Relaxed structures: Lu3Pb7

In Lu3Pb7, every Pb atom was replaced by Al or Si. Each began in the structure of Lu3Pb7, and the atoms and the lattice relaxed within its symmetry.

Lu3Pb7 (Cmmm), relaxed in r2SCAN:
{"group": "Cmmm", "cell": {"a": 4.538, "b": 26.849, "c": 4.538}, "sites": [["Lu", "2a", 0, 0, 0], ["Lu", "4j", 0, 0.3066, 0.5], ["Pb", "2c", 0, 0.5, 0.5], ["Pb", "4i", 0, 0.2082, 0], ["Pb", "4i", 0, 0.4009, 0], ["Pb", "4j", 0, 0.0976, 0.5]]}

Lu3Pb7 (Cmmm), relaxed in r2SCAN+SOC:
{"group": "Cmmm", "cell": {"a": 4.514, "b": 26.946, "c": 4.512}, "sites": [["Lu", "2a", 0, 0, 0], ["Lu", "4j", 0, 0.3071, 0.5], ["Pb", "2c", 0, 0.5, 0.5], ["Pb", "4i", 0, 0.2084, 0], ["Pb", "4i", 0, 0.401, 0], ["Pb", "4j", 0, 0.0979, 0.5]]}

Lu3Al7 (Cmmm), unstable to distortion according to a learned potential, relaxed in PBEsol:
{"group": "Cmmm", "cell": {"a": 4.157, "b": 22.393, "c": 4.092}, "sites": [["Al", "2c", 0, 0.5, 0.5], ["Al", "4i", 0, 0.1876, 0], ["Al", "4i", 0, 0.4013, 0], ["Al", "4j", 0, 0.0974, 0.5], ["Lu", "2a", 0, 0, 0], ["Lu", "4j", 0, 0.3022, 0.5]]}

Lu3Al7 (Cmmm), unstable to distortion according to a learned potential, relaxed in r2SCAN+SOC:
{"group": "Cmmm", "cell": {"a": 4.168, "b": 22.626, "c": 4.087}, "sites": [["Al", "2c", 0, 0.5, 0.5], ["Al", "4i", 0, 0.1835, 0], ["Al", "4i", 0, 0.402, 0], ["Al", "4j", 0, 0.0966, 0.5], ["Lu", "2a", 0, 0, 0], ["Lu", "4j", 0, 0.3025, 0.5]]}

Lu3Al7 (Cmmm), unstable to distortion according to a learned potential, relaxed in HSE06:
{"group": "Cmmm", "cell": {"a": 4.189, "b": 23.005, "c": 4.118}, "sites": [["Al", "2c", 0, 0.5, 0.5], ["Al", "4i", 0, 0.1813, 0], ["Al", "4i", 0, 0.4021, 0], ["Al", "4j", 0, 0.0958, 0.5], ["Lu", "2a", 0, 0, 0], ["Lu", "4j", 0, 0.3033, 0.5]]}

Lu3Si7 (Cmmm), unstable to distortion according to a learned potential, relaxed in PBEsol:
{"group": "Cmmm", "cell": {"a": 3.751, "b": 23.833, "c": 3.795}, "sites": [["Lu", "2a", 0, 0, 0], ["Lu", "4j", 0, 0.3162, 0.5], ["Si", "2c", 0, 0.5, 0.5], ["Si", "4i", 0, 0.2191, 0], ["Si", "4i", 0, 0.4073, 0], ["Si", "4j", 0, 0.0922, 0.5]]}

Lu3Si7 (Cmmm), unstable to distortion according to a learned potential, relaxed in r2SCAN+SOC:
{"group": "Cmmm", "cell": {"a": 3.764, "b": 24.376, "c": 3.801}, "sites": [["Lu", "2a", 0, 0, 0], ["Lu", "4j", 0, 0.3176, 0.5], ["Si", "2c", 0, 0.5, 0.5], ["Si", "4i", 0, 0.2208, 0], ["Si", "4i", 0, 0.4086, 0], ["Si", "4j", 0, 0.0909, 0.5]]}

Lu3Si7 (Cmmm), unstable to distortion according to a learned potential, relaxed in HSE06:
{"group": "Cmmm", "cell": {"a": 3.773, "b": 24.481, "c": 3.824}, "sites": [["Lu", "2a", 0, 0, 0], ["Lu", "4j", 0, 0.3176, 0.5], ["Si", "2c", 0, 0.5, 0.5], ["Si", "4i", 0, 0.2207, 0], ["Si", "4i", 0, 0.4085, 0], ["Si", "4j", 0, 0.0908, 0.5]]}
